Crystal record: CdZn2STe2 (I-4m2)

The starting structure is that of ZnTe (F-43m), with 1/3 of the Te replaced by S and 1/3 of the Zn replaced by Cd in one ordered arrangement.

How was it computed?
Structure relaxed by HSE06 in our DFT code. Relaxed separately: r2SCAN (our DFT code) and the machine-learned potential MACE-MPA-0.

Computing times, on virtual CPUs of a shared AMD EPYC server
Method | k-points | One run
HSE06 (our DFT code) | 6×6×6 | 52 s on 4 CPUs
r2SCAN (our DFT code) | 6×6×6 | 52 s on 1 CPU
GLLB-SC (GPAW) | 6×6×6 | not given
TASK (GPAW) | 6×6×6 | not given
DD-PBE0 (our DFT code) | 3×3×3 | 32 s on 1 CPU
MACE-MPA-0 | n/a | under 1 s on 1 CPU
One run is the wall time to compute the 6-atom cell from scratch, at fixed geometry with those k-points, plus any analysis of its bands, orbitals and charges, which differs between methods. One run of DD-PBE0 (our DFT code) leaves out the run for its permittivity.

Spin-orbit coupling is left out of the properties listed below, though the crystal holds Te. The formation energy's elemental references include the S8 molecule.

Where are the atoms?
{"space_group": "I-4m2 (No. 119)", "abc_angstrom": [4.27, 4.27, 18.177], "angles": [90, 90, 90], "sites": [["S", "2c", 0, 0.5, 0.25], ["Zn", "4e", 0, 0, 0.3158], ["Cd", "2a", 0, 0, 0], ["Te", "4f", 0.5, 0, 0.0991]]}

Zn has 2 S at 2.45 and 2 Te at 2.64 Å; Cd has 4 Te at 2.79 Å.

What does the calculation predict?
Property | HSE06 | r2SCAN | MACE-MPA-0
Band gap (eV) | 1.70 | 1.29 | n/a
Formation energy (eV/atom) | −0.651 | −0.626 | −0.520
Volume per atom (Å³) | 27.62 | 27.30 | 28.55
Bulk modulus (GPa) | n/a | n/a | 45
Harmonic-mean electron mass (m_e) | n/a | 0.122 | n/a
Harmonic-mean hole mass (m_e) | n/a | 0.25 | n/a

In HSE06 the gap is direct. OptB88-vdW in the program Quantum ESPRESSO disagrees on the band gap, giving 0.67 eV. All-electron AM05 in the program Elk disagrees on the band gap, giving 0.75 eV.

What is known of its stability?
At 0 K, HSE06 finds no imaginary vibration at the zone centre, though local-orbital vdW-DF-C09 in the program SIESTA finds a vibration that is very soft or unstable.